Relaxed structures: NaYF4

A uniaxial stress strained NaYF4 along [0001]. Positive strain is tensile. Indices refer to the conventional cell of the ordered crystal (R-3m). The atoms and the rest of the lattice relaxed, so that the only stress is the imposed one.

NaYF4 (R-3m), relaxed in PBE (GPAW):
{"group": "R-3m", "cell": {"a": 3.942, "c": 19.148}, "sites": [["F", "6c", 0, 0, 0.1395], ["F", "6c", 0, 0, 0.3877], ["Na", "3a", 0, 0, 0], ["Y", "3b", 0, 0, 0.5]]}

NaYF4 (R-3m), +0.5% uniaxial strain along [0001], relaxed in PBE (GPAW):
{"group": "R-3m", "cell": {"a": 3.939, "c": 19.244}, "sites": [["F", "6c", 0, 0, 0.1396], ["F", "6c", 0, 0, 0.3881], ["Na", "3a", 0, 0, 0], ["Y", "3b", 0, 0, 0.5]]}

NaYF4 (R-3m), +1% uniaxial strain along [0001], relaxed in PBE (GPAW):
{"group": "R-3m", "cell": {"a": 3.937, "c": 19.34}, "sites": [["F", "6c", 0, 0, 0.1397], ["F", "6c", 0, 0, 0.3885], ["Na", "3a", 0, 0, 0], ["Y", "3b", 0, 0, 0.5]]}

NaYF4 (R-3m), +1.5% uniaxial strain along [0001], relaxed in PBE (GPAW):
{"group": "R-3m", "cell": {"a": 3.934, "c": 19.435}, "sites": [["F", "6c", 0, 0, 0.1398], ["F", "6c", 0, 0, 0.3889], ["Na", "3a", 0, 0, 0], ["Y", "3b", 0, 0, 0.5]]}

NaYF4 (R-3m), +1.5% uniaxial strain along [0001], other dimensions held, relaxed in PBE (GPAW):
{"group": "R-3m", "cell": {"a": 3.942, "c": 19.435}, "sites": [["F", "6c", 0, 0, 0.14], ["F", "6c", 0, 0, 0.3889], ["Na", "3a", 0, 0, 0], ["Y", "3b", 0, 0, 0.5]]}
